Relaxed structures: BaAgSbSe3

Films of BaAgSbSe3 were cut with (001), (010) or (110) faces. Each has the bulk's composition, and bare surfaces. Indices refer to the conventional cell of the ordered crystal (P21/m). The in-plane lattice was held at the bulk's, and all atoms relaxed.

The (001) surface of BaAgSbSe3 (P21/m), 9.0 Å film, relaxed in PBEsol:
12
Lattice="8.5218 0 0 0 4.2311 0 0 0 19.9091" pbc="T T F"
Se 6.196 1.058 6.581
Se 2.2 1.058 6.792
Sb 4.059 3.173 6.938
Ba 8.416 3.173 7.742
Ag 5.654 1.058 9.101
Se 4.006 3.173 9.612
Se 8.121 1.058 10.297
Ag 6.472 3.173 10.808
Ba 3.71 1.058 12.167
Sb 8.067 1.058 12.971
Se 1.404 3.173 13.117
Se 5.931 3.173 13.328

The (010) surface of BaAgSbSe3 (P21/m), 12.7 Å film, relaxed in PBEsol:
36
Lattice="9.3596 0 0 -2.2386 8.2225 0 0 0 23.5777" pbc="T T F"
Se 6.44 7.365 5.884
Se 3.344 0.849 6.474
Se 2.007 4.509 6.451
Ba 6.55 1.42 6.604
Ag 0.815 0.994 6.808
Sb 4.435 5.608 6.941
Sb 2.657 2.664 8.303
Ba 0.427 6.506 8.361
Ag 6.403 7.517 8.549
Se 5.281 3.683 8.649
Se -0.473 2.268 8.674
Se 3.602 7.347 8.752
Ag 0.61 0.75 10.639
Se 7.401 6.274 10.617
Se 3.314 0.814 10.659
Se 1.98 4.587 10.724
Ba 6.591 1.62 10.849
Sb 4.559 5.558 11.033
Sb 2.562 2.665 12.545
Ba 0.53 6.602 12.728
Se 5.141 3.636 12.854
Se 3.807 7.408 12.919
Ag 6.511 7.472 12.939
Se -0.28 1.949 12.961
Se 3.519 0.876 14.826
Se 1.84 4.539 14.928
Se 7.594 5.954 14.903
Ag 0.718 0.706 15.029
Ba 6.694 1.717 15.217
Sb 4.464 5.559 15.275
Sb 2.686 2.614 16.637
Ag 6.306 7.229 16.77
Ba 0.571 6.802 16.974
Se 5.114 3.713 17.127
Se 3.777 7.373 17.104
Se 0.681 0.858 17.694

The (110) surface of BaAgSbSe3 (P21/m), 11.3 Å film, relaxed in PBEsol:
36
Lattice="9.3596 0 0 -2.2386 9.2473 0 0 0 23.9175" pbc="T T F"
Se 3.76 7.774 6.719
Ba 0.548 7.346 6.758
Se 0.616 0.551 7.116
Ag 6.266 7.64 7.137
Se 1.742 4.397 7.571
Sb 4.13 5.4 7.878
Se 7.601 5.743 8.247
Sb 2.488 1.713 8.764
Se 5.179 2.705 8.993
Ag -1.501 8.346 9.392
Ba 4.414 9.239 9.545
Se 1.225 8.507 9.627
Ba 0.543 5.371 10.388
Se 3.835 6.096 10.443
Ag 6.506 6.152 10.648
Se 1.888 2.566 11.349
Sb 4.717 3.394 11.496
Se 6.829 8.652 11.796
Se 7.413 4.035 12.122
Sb 2.404 0.046 12.422
Se 5.233 0.874 12.568
Ag 7.736 6.535 13.269
Se 1.048 6.591 13.474
Ba 4.34 7.316 13.529
Se 3.658 4.18 14.29
Ba 0.469 3.448 14.372
Ag 6.383 4.34 14.525
Se 1.942 0.735 14.925
Sb 4.633 1.726 15.154
Se 6.641 6.944 15.67
Sb 0.753 7.287 16.04
Se 3.14 8.289 16.346
Se 6.505 2.888 16.802
Ag 7.976 5.047 16.78
Se 1.123 4.913 17.198
Ba 4.334 5.34 17.159
